Crystal record: YSbSe (I4/mmm)

This crystal was built from ScAsSe (I4/mmm) by replacing As by Sb, then replacing Sc by Y.

Method
We optimised the atoms and lattice with plane-wave PBEsol in our DFT code, keeping the symmetry. For comparison we relaxed it with the hybrid HSE06 (our DFT code), the machine-learned potential SevenNet-0 and r2SCAN (our DFT code).

Computing times, on virtual CPUs of a shared AMD EPYC server
Method | k-points | One run
PBEsol (our DFT code) | 9×9×9 | 33 s on 1 CPU
r2SCAN (our DFT code) | 9×9×9 | 31 s on 1 CPU
r2SCAN-L (VASP) | 9×9×9 | not given
HSE06 (our DFT code) | 9×9×9 | 29 s on 16 CPUs
SevenNet-0 | n/a | under 1 s on 1 CPU
One run is the wall time to compute the 6-atom cell from scratch, at fixed geometry with those k-points, plus any analysis of its bands, orbitals and charges, which differs between methods.

PBEsol: This metal's phonons change too much with the k-mesh or smearing to give. HSE06 tends to make a metal's bands too wide and its moments too large, so a GGA is often nearer to measurement. The density of states is a broadened average over interpolated bands, and can be 20% or more from the value at the Fermi level itself.

Properties
Property | PBEsol | HSE06 | SevenNet-0 | r2SCAN
Formation energy (eV/atom) | −1.364 | −1.509 | −1.309 | −1.524
Volume per atom (Å³) | 24.58 | 25.19 | 25.98 | 25.48
Bulk modulus (GPa) | 75 | n/a | 61 | 74
Density of states at E_F (states/eV per atom) | 0.08 | 0.05 | n/a | 0.05
Shear modulus (GPa) | 41 | n/a | 21 | 40
Debye temperature from elasticity (K) | 287 | n/a | 210 | 283

It has no band gap in PBEsol. It has none in HSE06 either.

Stability
At 0 K, SevenNet-0 finds a vibration that is very soft or unstable.

Structure
The crystal is tetragonal (I4/mmm). Its primitive cell in POSCAR format:
YSbSe
1.0
0 -4.0903 0
-4.0903 0 0
2.0451 -2.0451 -8.8151
Y Sb Se
2 2 2
Direct
0.1492 0.8508 0.7016
0.8508 0.1492 0.2984
0.5 0 0
0 0.5 0
0.3128 0.6872 0.3743
0.6872 0.3128 0.6257